Relaxed structures: YCo2Ge2

Films of YCo2Ge2 with (100) faces were cut to different thicknesses. Each has the bulk's composition, and bare surfaces. Indices refer to the conventional cell of the ordered crystal (I4/mmm). The in-plane lattice was held at the bulk's, and all atoms relaxed.

The (100) surface of YCo2Ge2 (I4/mmm), 3.9 Å film, relaxed in r2SCAN:
10
Lattice="3.9237 0 0 0 10.081 0 0 0 14.9474" pbc="T T F"
Ge 1.962 1.422 6.085
Ge 1.962 8.659 6.085
Co 0 2.408 6.834
Co 0 7.673 6.834
Y 1.962 5.041 7.047
Y 0 0 7.901
Co 1.962 2.633 8.114
Co 1.962 7.448 8.114
Ge 0 3.619 8.863
Ge 0 6.462 8.863

The (100) surface of YCo2Ge2 (I4/mmm), 3.9 Å film, relaxed in r2SCAN+rVV10:
10
Lattice="3.9113 0 0 0 10.0477 0 0 0 14.9474" pbc="T T F"
Ge 1.956 1.404 6.086
Ge 1.956 8.644 6.086
Co 0 2.403 6.837
Co 0 7.645 6.837
Y 1.956 5.024 7.022
Y 0 0 7.925
Co 1.956 2.621 8.111
Co 1.956 7.427 8.111
Ge 0 3.62 8.861
Ge 0 6.428 8.861

The (100) surface of YCo2Ge2 (I4/mmm), 5.8 Å film, relaxed in r2SCAN:
15
Lattice="3.9237 0 0 0 10.081 0 0 0 16.8948" pbc="T T F"
Ge 1.962 1.359 6.372
Ge 1.962 8.722 6.372
Y 1.962 5.041 6.544
Co 0 2.475 6.638
Co 0 7.606 6.638
Y 0 0 8.447
Co 1.962 2.543 8.447
Ge 0 3.772 8.447
Ge 0 6.309 8.447
Co 1.962 7.538 8.447
Co 0 2.475 10.256
Co 0 7.606 10.256
Y 1.962 5.041 10.351
Ge 1.962 1.359 10.523
Ge 1.962 8.722 10.523

The (100) surface of YCo2Ge2 (I4/mmm), 5.8 Å film, relaxed in PBEsol:
15
Lattice="3.9021 0 0 0 10.0151 0 0 0 16.8948" pbc="T T F"
Ge 1.951 1.335 6.375
Ge 1.951 8.68 6.375
Co 0 2.457 6.647
Y 1.951 5.008 6.559
Co 0 7.558 6.647
Y 0 0 8.447
Co 1.951 2.52 8.447
Ge 0 3.756 8.447
Ge 0 6.259 8.447
Co 1.951 7.495 8.447
Co 0 2.457 10.248
Co 0 7.558 10.248
Y 1.951 5.008 10.336
Ge 1.951 1.335 10.52
Ge 1.951 8.68 10.52

The (100) surface of YCo2Ge2 (I4/mmm), 5.8 Å film, relaxed in r2SCAN+rVV10:
15
Lattice="3.9113 0 0 0 10.0477 0 0 0 16.8948" pbc="T T F"
Ge 1.956 1.349 6.374
Ge 1.956 8.699 6.374
Y 1.956 5.024 6.539
Co 0 2.471 6.638
Co 0 7.576 6.638
Y 0 0 8.447
Co 1.956 2.529 8.447
Ge 0 3.762 8.447
Ge 0 6.286 8.447
Co 1.956 7.519 8.447
Co 0 2.471 10.257
Co 0 7.576 10.257
Y 1.956 5.024 10.356
Ge 1.956 1.349 10.521
Ge 1.956 8.699 10.521

The (100) surface of YCo2Ge2 (I4/mmm), 7.8 Å film, relaxed in r2SCAN:
20
Lattice="3.9237 0 0 0 10.081 0 0 0 18.8423" pbc="T T F"
Ge 1.962 1.66 6.217
Ge 1.962 8.421 6.217
Y 1.962 5.041 6.572
Co 0 2.659 6.671
Co 0 7.422 6.671
Y 0 0 8.043
Co 1.962 2.596 8.403
Co 1.962 7.485 8.403
Ge 0 3.787 8.623
Ge 0 6.294 8.623
Ge 1.962 1.253 10.219
Ge 1.962 8.828 10.219
Co 0 2.445 10.439
Co 0 7.636 10.439
Y 1.962 5.041 10.799
Co 1.962 2.381 12.172
Co 1.962 7.7 12.172
Y 0 0 12.27
Ge 0 3.38 12.626
Ge 0 6.701 12.626

The (100) surface of YCo2Ge2 (I4/mmm), 7.8 Å film, relaxed in r2SCAN+rVV10:
20
Lattice="3.9113 0 0 0 10.0477 0 0 0 18.8423" pbc="T T F"
Ge 1.956 1.533 6.256
Ge 1.956 8.514 6.256
Y 1.956 5.024 6.6
Co 0 2.596 6.666
Co 0 7.452 6.666
Y 0 0 8.125
Co 1.956 2.564 8.402
Co 1.956 7.484 8.402
Ge 0 3.766 8.593
Ge 0 6.282 8.593
Ge 1.956 1.258 10.249
Ge 1.956 8.79 10.249
Co 0 2.46 10.44
Co 0 7.588 10.44
Y 1.956 5.024 10.717
Y 0 0 12.242
Co 1.956 2.428 12.176
Co 1.956 7.62 12.176
Ge 0 3.49 12.587
Ge 0 6.557 12.587
